Relaxed structures: AuSe

Sheets with different numbers of (001) layers were taken from layered AuSe, stacked as in the bulk. Each sheet stands free in vacuum, and its atoms and in-plane lattice relaxed.

A sheet of AuSe (C2/m), 1 layer, relaxed in PBE+D3(BJ) (GPAW):
8
Lattice="3.7964 0 0 -1.8982 5.968 0 0 0 18.1462" pbc="T T F"
Au 0 0 6.622
Se 1.898 1.668 6.613
Se 0 4.3 6.613
Au 1.898 1.774 9.073
Au 0 4.194 9.073
Au 0 0 11.524
Se 1.898 1.668 11.533
Se 0 4.3 11.533

A sheet of AuSe (C2/m), 2 layers, relaxed in PBE+D3(BJ) (GPAW):
16
Lattice="3.7935 0 0 -1.8968 5.9316 0 0 0 26.382" pbc="T T F"
Se 1.897 1.622 6.51
Au 1.897 5.891 6.616
Se 0 4.227 6.705
Au 1.897 1.766 8.975
Au 0 4.182 9.167
Se 1.897 1.725 11.427
Au 0 0.059 11.563
Se 0 4.32 11.628
Au 0 1.543 14.819
Se 1.897 3.214 14.754
Se 0 5.809 14.955
Au 1.897 3.352 17.215
Au 0 5.768 17.407
Se 1.897 3.307 19.677
Au 0 1.643 19.766
Se 0 5.912 19.872
